Orthorhombic EuMgSi from first principles

The starting structure is Materials Project mp-1102652.

Method
VASP relaxed the atoms and the lattice in PBE+U, with PBE PAW potentials (Mg, Si, Eu), a 520 eV cutoff, Gaussian smearing of 0.1 eV, U = 6 eV on Eu f and 6×3×2 k-points along the computed cell's own vectors. The spins are collinear and spin–orbit coupling is left out, so no moment has an orbital part. An atom's moment is the part within a sphere round it, so the atoms' moments needn't add up to the cell's. In a test, a search of spin orders like the one below ended with antiparallel spins for three in four known antiferromagnets, and with parallel ones for seven in eight ferromagnets.

Computing times, on virtual CPUs of a shared server
Method | k-points | Work | Runs | Total CPU time
PBE+U (VASP) | 6×3×2 | 1 cell of 24 atoms, relaxed | 9 | 35 h
A total includes any relaxation, mostly from another method's geometry, and further runs for band edges, spin states, other properties or references, whose cells and meshes can differ.

The PBE+U formation energy is against the pure elements, each relaxed by the same method, and has no fitted corrections. In a test on known compounds, such values lay typically 0.05 eV per atom from measured enthalpies, and over 0.18 in one case of ten. It doesn't show whether the crystal is stable against other compounds.

Results
Property | Method and value
Net spin moment of the 24-atom cell | PBE+U gives 0.00 μB
Formation energy | PBE+U gives −0.425 eV/atom
Volume | PBE+U gives 24.68 Å³ per atom

In PBE+U the state given has antiparallel spins that cancel, and no gap or one of under 0.1 eV. Its spins started with sizes of 7 μB on Eu. The cell was doubled to hold this order. The crystal was first relaxed from a start with parallel spins, and two other patterns of signs were then tried at that geometry. The lower lay 1 meV per atom of Eu below the first state, so it was relaxed in its turn and is the one given. The first had parallel spins, with a net moment of 56.07 μB for this cell. So small a difference leaves the true order open. The relaxation kept the symmetry of the atoms and their starting spins. Any distortions of under 0.02 Å were then averaged out.

Structure
The crystal is orthorhombic (Pnma). Its 24-atom cell in JSON:
{"lattice_angstrom": [[0.0, 4.5684, 0.0], [0.0, 0.0, 8.3847], [15.4608, 0.0, 0.0]], "species": ["Mg", "Mg", "Mg", "Mg", "Mg", "Mg", "Mg", "Mg", "Si", "Si", "Si", "Si", "Si", "Si", "Si", "Si", "Eu", "Eu", "Eu", "Eu", "Eu", "Eu", "Eu", "Eu"], "fractional": [[0.25, 0.5654, 0.3225], [0.25, 0.9346, 0.0725], [0.75, 0.4346, 0.1775], [0.75, 0.0654, 0.4275], [0.25, 0.5654, 0.8225], [0.25, 0.9346, 0.5725], [0.75, 0.4346, 0.6775], [0.75, 0.0654, 0.9275], [0.25, 0.8888, 0.3901], [0.25, 0.6112, 0.1401], [0.75, 0.1112, 0.1099], [0.75, 0.3888, 0.3599], [0.25, 0.8888, 0.8901], [0.25, 0.6112, 0.6401], [0.75, 0.1112, 0.6099], [0.75, 0.3888, 0.8599], [0.25, 0.1826, 0.258], [0.25, 0.3174, 0.008], [0.75, 0.8174, 0.242], [0.75, 0.6826, 0.492], [0.25, 0.1826, 0.758], [0.25, 0.3174, 0.508], [0.75, 0.8174, 0.742], [0.75, 0.6826, 0.992]]}

Spin moments in μB, in the same order of atoms:
PBE+U: 0.00 0.00 0.00 0.00 0.00 0.00 0.00 0.00 0.00 −0.04 −0.04 0.00 0.00 0.04 0.04 0.00 6.74 6.74 6.74 −6.74 −6.74 −6.74 −6.74 6.74

Experiment
The measured lattice constant b is 4.55 Å (Niehaus et al., 2015), while PBE+U gives 4.568 Å. The measured lattice constant a is 7.695 Å (Niehaus et al., 2015), while PBE+U gives 7.730 Å. The measured lattice constant c is 8.369 Å (Niehaus et al., 2015), while PBE+U gives 8.385 Å. The measured saturation moment per atom is 2.3 μB at 3 K (Niehaus et al., 2015; it includes the orbital moment). The measured ordered moment of Eu is 6.74 μB at 6 K (Niehaus et al., 2015; it includes the orbital moment).